Relaxed structures: Ba2TiTaO6

Hydrostatic pressure was applied to Ba2TiTaO6. The atoms and the lattice relaxed at each pressure.

Ba2TiTaO6 (Fm-3m), relaxed in WC (Quantum ESPRESSO):
{"group": "Fm-3m", "cell": {"a": 8.075}, "sites": [["Ba", "8c", 0.25, 0.25, 0.25], ["O", "24e", 0, 0, 0.2499], ["Ta", "4b", 0, 0, 0.5], ["Ti", "4a", 0, 0, 0]]}

Ba2TiTaO6 (Fm-3m), relaxed in r2SCAN-L (VASP):
{"group": "Fm-3m", "cell": {"a": 8.112}, "sites": [["Ba", "8c", 0.25, 0.25, 0.25], ["O", "24e", 0, 0, 0.2506], ["Ta", "4b", 0, 0, 0.5], ["Ti", "4a", 0, 0, 0]]}

Ba2TiTaO6 (Fm-3m), relaxed in revTPSS (VASP):
{"group": "Fm-3m", "cell": {"a": 8.114}, "sites": [["Ba", "8c", 0.25, 0.25, 0.25], ["O", "24e", 0, 0, 0.2505], ["Ta", "4b", 0, 0, 0.5], ["Ti", "4a", 0, 0, 0]]}

Ba2TiTaO6 (Fm-3m), at 1.5 GPa, relaxed in r2SCAN (VASP):
{"group": "Fm-3m", "cell": {"a": 8.086}, "sites": [["Ba", "8c", 0.25, 0.25, 0.25], ["O", "24e", 0, 0, 0.2506], ["Ta", "4b", 0, 0, 0.5], ["Ti", "4a", 0, 0, 0]]}

Ba2TiTaO6 (Fm-3m), at 1.5 GPa, relaxed in PBEsol (VASP):
{"group": "Fm-3m", "cell": {"a": 8.034}, "sites": [["Ba", "8c", 0.25, 0.25, 0.25], ["O", "24e", 0, 0, 0.2497], ["Ta", "4b", 0, 0, 0.5], ["Ti", "4a", 0, 0, 0]]}

Ba2TiTaO6 (Fm-3m), at 1.5 GPa, relaxed in WC (Quantum ESPRESSO):
{"group": "Fm-3m", "cell": {"a": 8.053}, "sites": [["Ba", "8c", 0.25, 0.25, 0.25], ["O", "24e", 0, 0, 0.2498], ["Ta", "4b", 0, 0, 0.5], ["Ti", "4a", 0, 0, 0]]}

Ba2TiTaO6 (Fm-3m), at 1.5 GPa, relaxed in r2SCAN-L (VASP):
{"group": "Fm-3m", "cell": {"a": 8.09}, "sites": [["Ba", "8c", 0.25, 0.25, 0.25], ["O", "24e", 0, 0, 0.2504], ["Ta", "4b", 0, 0, 0.5], ["Ti", "4a", 0, 0, 0]]}

Ba2TiTaO6 (Fm-3m), at 3 GPa, relaxed in r2SCAN (VASP):
{"group": "Fm-3m", "cell": {"a": 8.064}, "sites": [["Ba", "8c", 0.25, 0.25, 0.25], ["O", "24e", 0, 0, 0.2504], ["Ta", "4b", 0, 0, 0.5], ["Ti", "4a", 0, 0, 0]]}

Ba2TiTaO6 (Fm-3m), at 3 GPa, relaxed in PBEsol (VASP):
{"group": "Fm-3m", "cell": {"a": 8.013}, "sites": [["Ba", "8c", 0.25, 0.25, 0.25], ["O", "24e", 0, 0, 0.2496], ["Ta", "4b", 0, 0, 0.5], ["Ti", "4a", 0, 0, 0]]}

Ba2TiTaO6 (Fm-3m), at 3 GPa, relaxed in WC (Quantum ESPRESSO):
{"group": "Fm-3m", "cell": {"a": 8.032}, "sites": [["Ba", "8c", 0.25, 0.25, 0.25], ["O", "24e", 0, 0, 0.2496], ["Ta", "4b", 0, 0, 0.5], ["Ti", "4a", 0, 0, 0]]}

Ba2TiTaO6 (Fm-3m), at 3 GPa, relaxed in r2SCAN-L (VASP):
{"group": "Fm-3m", "cell": {"a": 8.068}, "sites": [["Ba", "8c", 0.25, 0.25, 0.25], ["O", "24e", 0, 0, 0.2502], ["Ta", "4b", 0, 0, 0.5], ["Ti", "4a", 0, 0, 0]]}

Ba2TiTaO6 (Fm-3m), at 4.5 GPa, relaxed in r2SCAN (VASP):
{"group": "Fm-3m", "cell": {"a": 8.044}, "sites": [["Ba", "8c", 0.25, 0.25, 0.25], ["O", "24e", 0, 0, 0.2502], ["Ta", "4b", 0, 0, 0.5], ["Ti", "4a", 0, 0, 0]]}

Ba2TiTaO6 (Fm-3m), at 4.5 GPa, relaxed in PBEsol (VASP):
{"group": "Fm-3m", "cell": {"a": 7.992}, "sites": [["Ba", "8c", 0.25, 0.25, 0.25], ["O", "24e", 0, 0, 0.2494], ["Ta", "4b", 0, 0, 0.5], ["Ti", "4a", 0, 0, 0]]}

Ba2TiTaO6 (Fm-3m), at 4.5 GPa, relaxed in WC (Quantum ESPRESSO):
{"group": "Fm-3m", "cell": {"a": 8.012}, "sites": [["Ba", "8c", 0.25, 0.25, 0.25], ["O", "24e", 0, 0, 0.2495], ["Ta", "4b", 0, 0, 0.5], ["Ti", "4a", 0, 0, 0]]}

Ba2TiTaO6 (Fm-3m), at 4.5 GPa, relaxed in r2SCAN-L (VASP):
{"group": "Fm-3m", "cell": {"a": 8.047}, "sites": [["Ba", "8c", 0.25, 0.25, 0.25], ["O", "24e", 0, 0, 0.25], ["Ta", "4b", 0, 0, 0.5], ["Ti", "4a", 0, 0, 0]]}

Ba2TiTaO6 (Fm-3m), at 4.5 GPa, relaxed in revTPSS (VASP):
{"group": "Fm-3m", "cell": {"a": 8.048}, "sites": [["Ba", "8c", 0.25, 0.25, 0.25], ["O", "24e", 0, 0, 0.25], ["Ta", "4b", 0, 0, 0.5], ["Ti", "4a", 0, 0, 0]]}
